Relaxed structures: HfTi2Zn3

In HfTi2Zn3, every Ti atom was replaced by Sc, Mn or Ta. Each began in the structure of HfTi2Zn3, and the atoms and the lattice relaxed within its symmetry.

HfTi2Zn3 (P4/mmm), relaxed in PBEsol (our DFT code):
{"group": "P4/mmm", "cell": {"a": 3.152, "c": 9.467}, "sites": [["Hf", "1a", 0, 0, 0], ["Ti", "2g", 0, 0, 0.3402], ["Zn", "1d", 0.5, 0.5, 0.5], ["Zn", "2h", 0.5, 0.5, 0.1831]]}

HfTi2Zn3 (P4/mmm), relaxed in LDA (GPAW):
{"group": "P4/mmm", "cell": {"a": 3.114, "c": 9.353}, "sites": [["Hf", "1a", 0, 0, 0], ["Ti", "2g", 0, 0, 0.3402], ["Zn", "1d", 0.5, 0.5, 0.5], ["Zn", "2h", 0.5, 0.5, 0.1834]]}

HfTi2Zn3 (P4/mmm), relaxed in SOGGA11 (VASP):
{"group": "P4/mmm", "cell": {"a": 3.256, "c": 9.745}, "sites": [["Hf", "1a", 0, 0, 0], ["Ti", "2g", 0, 0, 0.3403], ["Zn", "1d", 0.5, 0.5, 0.5], ["Zn", "2h", 0.5, 0.5, 0.1826]]}

HfTi2Zn3 (P4/mmm), relaxed in HSE06 (our DFT code):
{"group": "P4/mmm", "cell": {"a": 3.194, "c": 9.547}, "sites": [["Hf", "1a", 0, 0, 0], ["Ti", "2g", 0, 0, 0.3406], ["Zn", "1d", 0.5, 0.5, 0.5], ["Zn", "2h", 0.5, 0.5, 0.1829]]}

HfTi2Zn3 (P4/mmm), relaxed in HSEsol (our DFT code):
{"group": "P4/mmm", "cell": {"a": 3.158, "c": 9.461}, "sites": [["Hf", "1a", 0, 0, 0], ["Ti", "2g", 0, 0, 0.3405], ["Zn", "1d", 0.5, 0.5, 0.5], ["Zn", "2h", 0.5, 0.5, 0.1832]]}

HfSc2Zn3 (P4/mmm), relaxed in PBEsol (our DFT code):
{"group": "P4/mmm", "cell": {"a": 3.276, "c": 9.905}, "sites": [["Hf", "1a", 0, 0, 0], ["Sc", "2g", 0, 0, 0.3322], ["Zn", "1d", 0.5, 0.5, 0.5], ["Zn", "2h", 0.5, 0.5, 0.1652]]}

HfSc2Zn3 (P4/mmm), relaxed in HSE06 (our DFT code):
{"group": "P4/mmm", "cell": {"a": 3.312, "c": 10.139}, "sites": [["Hf", "1a", 0, 0, 0], ["Sc", "2g", 0, 0, 0.3317], ["Zn", "1d", 0.5, 0.5, 0.5], ["Zn", "2h", 0.5, 0.5, 0.1646]]}

HfSc2Zn3 (P4/mmm), relaxed in HSEsol (our DFT code):
{"group": "P4/mmm", "cell": {"a": 3.278, "c": 10.021}, "sites": [["Hf", "1a", 0, 0, 0], ["Sc", "2g", 0, 0, 0.3316], ["Zn", "1d", 0.5, 0.5, 0.5], ["Zn", "2h", 0.5, 0.5, 0.1648]]}

HfSc2Zn3 (P4/mmm), relaxed in LDA (SIESTA):
{"group": "P4/mmm", "cell": {"a": 3.214, "c": 9.74}, "sites": [["Hf", "1a", 0, 0, 0], ["Sc", "2g", 0, 0, 0.3318], ["Zn", "1d", 0.5, 0.5, 0.5], ["Zn", "2h", 0.5, 0.5, 0.1643]]}

HfMn2Zn3 (P4/mmm), spin-polarized, not the ground state, relaxed in PBEsol (our DFT code):
{"group": "P4/mmm", "cell": {"a": 3.039, "c": 9.321}, "sites": [["Hf", "1a", 0, 0, 0], ["Mn", "2g", 0, 0, 0.348], ["Zn", "1d", 0.5, 0.5, 0.5], ["Zn", "2h", 0.5, 0.5, 0.1984]]}

HfMn2Zn3 (P4/mmm), spin-polarized, not the ground state, relaxed in HSE06 (our DFT code):
{"group": "P4/mmm", "cell": {"a": 3.156, "c": 9.947}, "sites": [["Hf", "1a", 0, 0, 0], ["Mn", "2g", 0, 0, 0.3412], ["Zn", "1d", 0.5, 0.5, 0.5], ["Zn", "2h", 0.5, 0.5, 0.1835]]}

HfMn2Zn3 (P4/mmm), spin-polarized, not the ground state, relaxed in HSEsol (our DFT code):
{"group": "P4/mmm", "cell": {"a": 3.117, "c": 9.798}, "sites": [["Hf", "1a", 0, 0, 0], ["Mn", "2g", 0, 0, 0.3415], ["Zn", "1d", 0.5, 0.5, 0.5], ["Zn", "2h", 0.5, 0.5, 0.185]]}

HfMn2Zn3 (P4/mmm), spin-polarized, not the ground state, relaxed in LDA (SIESTA):
{"group": "P4/mmm", "cell": {"a": 2.941, "c": 9.373}, "sites": [["Hf", "1a", 0, 0, 0], ["Mn", "2g", 0, 0, 0.3491], ["Zn", "1d", 0.5, 0.5, 0.5], ["Zn", "2h", 0.5, 0.5, 0.2]]}

HfTa2Zn3 (P4/mmm), unstable to distortion according to a learned potential, relaxed in PBEsol (our DFT code):
{"group": "P4/mmm", "cell": {"a": 3.352, "c": 8.587}, "sites": [["Hf", "1a", 0, 0, 0], ["Ta", "2g", 0, 0, 0.3436], ["Zn", "1d", 0.5, 0.5, 0.5], ["Zn", "2h", 0.5, 0.5, 0.1803]]}

HfTa2Zn3 (P4/mmm), unstable to distortion according to a learned potential, relaxed in LDA (GPAW):
{"group": "P4/mmm", "cell": {"a": 3.324, "c": 8.459}, "sites": [["Hf", "1a", 0, 0, 0], ["Ta", "2g", 0, 0, 0.3435], ["Zn", "1d", 0.5, 0.5, 0.5], ["Zn", "2h", 0.5, 0.5, 0.1803]]}

HfTa2Zn3 (P4/mmm), unstable to distortion according to a learned potential, relaxed in SOGGA11 (VASP):
{"group": "P4/mmm", "cell": {"a": 3.486, "c": 8.643}, "sites": [["Hf", "1a", 0, 0, 0], ["Ta", "2g", 0, 0, 0.3446], ["Zn", "1d", 0.5, 0.5, 0.5], ["Zn", "2h", 0.5, 0.5, 0.1803]]}

HfTa2Zn3 (P4/mmm), unstable to distortion according to a learned potential, relaxed in HSE06 (our DFT code):
{"group": "P4/mmm", "cell": {"a": 3.379, "c": 8.731}, "sites": [["Hf", "1a", 0, 0, 0], ["Ta", "2g", 0, 0, 0.3439], ["Zn", "1d", 0.5, 0.5, 0.5], ["Zn", "2h", 0.5, 0.5, 0.1811]]}

HfTa2Zn3 (P4/mmm), unstable to distortion according to a learned potential, relaxed in HSEsol (our DFT code):
{"group": "P4/mmm", "cell": {"a": 3.348, "c": 8.647}, "sites": [["Hf", "1a", 0, 0, 0], ["Ta", "2g", 0, 0, 0.3437], ["Zn", "1d", 0.5, 0.5, 0.5], ["Zn", "2h", 0.5, 0.5, 0.1809]]}

HfMn2Zn3 (P4/mmm), held on the lattice of HfTi2Zn3, spin-polarized, relaxed in r2SCAN (our DFT code):
{"group": "P4/mmm", "cell": {"a": 3.174, "c": 9.539}, "sites": [["Hf", "1a", 0, 0, 0], ["Mn", "2g", 0, 0, 0.3432], ["Zn", "1d", 0.5, 0.5, 0.5], ["Zn", "2h", 0.5, 0.5, 0.1908]]}

HfMn2Zn3 (P4/mmm), held on the lattice of HfTi2Zn3, spin-polarized, relaxed in PBEsol (our DFT code):
{"group": "P4/mmm", "cell": {"a": 3.154, "c": 9.458}, "sites": [["Hf", "1a", 0, 0, 0], ["Mn", "2g", 0, 0, 0.3473], ["Zn", "1d", 0.5, 0.5, 0.5], ["Zn", "2h", 0.5, 0.5, 0.1968]]}

HfMn2Zn3 (P4/mmm), held on the lattice of HfTi2Zn3, spin-polarized, relaxed in HSE06 (our DFT code):
{"group": "P4/mmm", "cell": {"a": 3.186, "c": 9.588}, "sites": [["Hf", "1a", 0, 0, 0], ["Mn", "2g", 0, 0, 0.3407], ["Zn", "1d", 0.5, 0.5, 0.5], ["Zn", "2h", 0.5, 0.5, 0.1847]]}

HfMn2Zn3 (P4/mmm), held on the lattice of HfTi2Zn3, spin-polarized, relaxed in HSEsol (our DFT code):
{"group": "P4/mmm", "cell": {"a": 3.152, "c": 9.494}, "sites": [["Hf", "1a", 0, 0, 0], ["Mn", "2g", 0, 0, 0.3412], ["Zn", "1d", 0.5, 0.5, 0.5], ["Zn", "2h", 0.5, 0.5, 0.1861]]}

HfMn2Zn3 (P4/mmm), held on the lattice of HfTi2Zn3, spin-polarized, relaxed in LDA (SIESTA):
{"group": "P4/mmm", "cell": {"a": 3.087, "c": 9.376}, "sites": [["Hf", "1a", 0, 0, 0], ["Mn", "2g", 0, 0, 0.3476], ["Zn", "1d", 0.5, 0.5, 0.5], ["Zn", "2h", 0.5, 0.5, 0.1997]]}
